Relaxed structures: SrO

Superlattices of SrO and CaO were built with (111) interfaces. Each has n planes of Sr and then n of Ca, and n was varied. Each stands free: its atoms and lattice relaxed, so the two kinds of layer share one in-plane lattice. The two pure crystals are given unstrained, in the same structure.

SrO (Fm-3m), relaxed in r2SCAN (VASP):
{"group": "Fm-3m", "cell": {"a": 5.169}, "sites": [["O", "4b", 0, 0, 0.5], ["Sr", "4a", 0, 0, 0]]}

SrO (Fm-3m), relaxed in AM05 (ABINIT):
{"group": "Fm-3m", "cell": {"a": 5.137}, "sites": [["O", "4b", 0, 0, 0.5], ["Sr", "4a", 0, 0, 0]]}

SrCaO2 (R-3m), 1 + 1 superlattice, relaxed in r2SCAN (VASP):
{"group": "R-3m", "cell": {"a": 3.526, "c": 17.327}, "sites": [["Ca", "3a", 0, 0, 0], ["O", "6c", 0, 0, 0.2548], ["Sr", "3b", 0, 0, 0.5]]}

SrCaO2 (R-3m), 1 + 1 superlattice, relaxed in PBEsol (VASP):
{"group": "R-3m", "cell": {"a": 3.503, "c": 17.206}, "sites": [["Ca", "3a", 0, 0, 0], ["O", "6c", 0, 0, 0.2548], ["Sr", "3b", 0, 0, 0.5]]}

SrCaO2 (R-3m), 1 + 1 superlattice, relaxed in AM05 (ABINIT):
{"group": "R-3m", "cell": {"a": 3.503, "c": 17.212}, "sites": [["Ca", "3a", 0, 0, 0], ["O", "6c", 0, 0, 0.2547], ["Sr", "3b", 0, 0, 0.5]]}

SrCaO2 (R-3m), 1 + 1 superlattice, relaxed in HSE06 (VASP):
{"group": "R-3m", "cell": {"a": 3.525, "c": 17.314}, "sites": [["Ca", "3a", 0, 0, 0], ["O", "6c", 0, 0, 0.2546], ["Sr", "3b", 0, 0, 0.5]]}

SrCaO2 (R-3m), 2 + 2 superlattice, relaxed in r2SCAN (VASP):
{"group": "R-3m", "cell": {"a": 3.527, "c": 34.639}, "sites": [["Ca", "6c", 0, 0, 0.1274], ["O", "3a", 0, 0, 0], ["O", "3b", 0, 0, 0.5], ["O", "6c", 0, 0, 0.2452], ["Sr", "6c", 0, 0, 0.3774]]}

SrCaO2 (R-3m), 2 + 2 superlattice, relaxed in PBEsol (VASP):
{"group": "R-3m", "cell": {"a": 3.503, "c": 34.398}, "sites": [["Ca", "6c", 0, 0, 0.3725], ["O", "3a", 0, 0, 0], ["O", "3b", 0, 0, 0.5], ["O", "6c", 0, 0, 0.2549], ["Sr", "6c", 0, 0, 0.1226]]}

SrCaO2 (R-3m), 2 + 2 superlattice, relaxed in HSE06 (VASP):
{"group": "R-3m", "cell": {"a": 3.525, "c": 34.615}, "sites": [["Ca", "6c", 0, 0, 0.3726], ["O", "3a", 0, 0, 0], ["O", "3b", 0, 0, 0.5], ["O", "6c", 0, 0, 0.2547], ["Sr", "6c", 0, 0, 0.1227]]}

SrCaO2 (P-3m1), 3 + 3 superlattice, relaxed in r2SCAN (VASP):
{"group": "P-3m1", "cell": {"a": 3.527, "c": 17.317}, "sites": [["Ca", "1b", 0, 0, 0.5], ["Ca", "2d", "1/3", "2/3", 0.6569], ["O", "2c", 0, 0, 0.2646], ["O", "2d", "1/3", "2/3", 0.4216], ["O", "2d", "1/3", "2/3", 0.9118], ["Sr", "1a", 0, 0, 0], ["Sr", "2d", "1/3", "2/3", 0.1764]]}

SrCaO2 (P-3m1), 3 + 3 superlattice, relaxed in PBEsol (VASP):
{"group": "P-3m1", "cell": {"a": 3.503, "c": 17.197}, "sites": [["Ca", "1b", 0, 0, 0.5], ["Ca", "2d", "1/3", "2/3", 0.6568], ["O", "2c", 0, 0, 0.2646], ["O", "2d", "1/3", "2/3", 0.4216], ["O", "2d", "1/3", "2/3", 0.9118], ["Sr", "1a", 0, 0, 0], ["Sr", "2d", "1/3", "2/3", 0.1765]]}

SrCaO2 (P-3m1), 3 + 3 superlattice, relaxed in HSE06 (VASP):
{"group": "P-3m1", "cell": {"a": 3.525, "c": 17.305}, "sites": [["Ca", "1b", 0, 0, 0.5], ["Ca", "2d", "1/3", "2/3", 0.6572], ["O", "2c", 0, 0, 0.264], ["O", "2d", "1/3", "2/3", 0.4214], ["O", "2d", "1/3", "2/3", 0.912], ["Sr", "1a", 0, 0, 0], ["Sr", "2d", "1/3", "2/3", 0.1761]]}

CaO (Fm-3m), relaxed in r2SCAN (VASP):
{"group": "Fm-3m", "cell": {"a": 4.809}, "sites": [["Ca", "4a", 0, 0, 0], ["O", "4b", 0, 0, 0.5]]}

CaO (Fm-3m), relaxed in HSE06 (VASP):
{"group": "Fm-3m", "cell": {"a": 4.808}, "sites": [["Ca", "4a", 0, 0, 0], ["O", "4b", 0, 0, 0.5]]}

CaO (Fm-3m), relaxed in AM05 (SIESTA):
{"group": "Fm-3m", "cell": {"a": 4.789}, "sites": [["Ca", "4a", 0, 0, 0], ["O", "4b", 0, 0, 0.5]]}
